Trigonal PbVF6 from first principles

PbVF6 was modelled from BaVF6 (R-3m) by replacing Ba by Pb.

How was it computed?
HSE06: hybrid DFT (VASP), gave the structure
r2SCAN: meta-GGA DFT (VASP), relaxed for itself
SevenNet-l3i5: machine-learned potential, relaxed for itself

Computing times, on virtual CPUs of a shared Intel Xeon server
Method | k-points | One run
HSE06 (VASP) | 3×3×3 | 7.3 min on 8 CPUs
r2SCAN (VASP) | 8×8×8 | 3.6 min on 6 CPUs
revTPSS (VASP) | 8×8×8 | 8 min on 8 CPUs
SevenNet-l3i5 | n/a | under 1 s on 1 CPU
One run is the wall time to compute the 8-atom cell from scratch, at fixed geometry with those k-points, plus any analysis of its bands, orbitals and charges, which differs between methods. Semilocal runs correct the energies, forces and stresses of HSE06 (VASP) for a coarse k-mesh, and a single run's time leaves them out.

A machine-learned potential finds that this structure, once disturbed, distorts and gains at least 20 meV per atom. Spin-orbit coupling is left out of the properties listed below, though the crystal holds Pb. The HSE06 k-mesh is coarse, which can put its gap about 0.05 eV off. Bulk PbVF6 was computed with parallel spins. At its relaxed geometry under PBEsol, one antiparallel start ends about 30 meV per magnetic atom higher, and no other order was tried.

Where are the atoms?
data_PbVF6
_symmetry_space_group_name_H-M 'R-3m'
_symmetry_Int_Tables_number 166
_cell_length_a 7.256
_cell_length_b 7.256
_cell_length_c 7.011
_cell_angle_alpha 90
_cell_angle_beta 90
_cell_angle_gamma 120
loop_
_atom_site_label
_atom_site_fract_x
_atom_site_fract_y
_atom_site_fract_z
F1 0.2152 0.4305 0.0114
V1 0 0 0.5
Pb1 0 0 0

What is known of its stability?
At 0 K, SevenNet-l3i5 finds it unstable, with imaginary vibration at the zone centre (down to 40i cm⁻¹).

What does the calculation predict?
Property | HSE06 | r2SCAN | SevenNet-l3i5
Band gap (eV) | 3.05 | 0.63 | n/a
Formation energy (eV/atom) | −2.863 | −2.958 | n/a
Spin moment per atom (μB) | 0.12 | 0.12 | n/a
Volume per atom (Å³) | 13.32 | 12.97 | 13.72

In HSE06 the conduction edge is mainly V d. The Bethe-Salpeter method HSE06+BSE in the program VASP has no result, as its attraction between an electron and a hole came out nearly as large as the gap, or larger. PBEsol+DMFT in the program w2dynamics has no result, as its self-consistent loop didn't settle.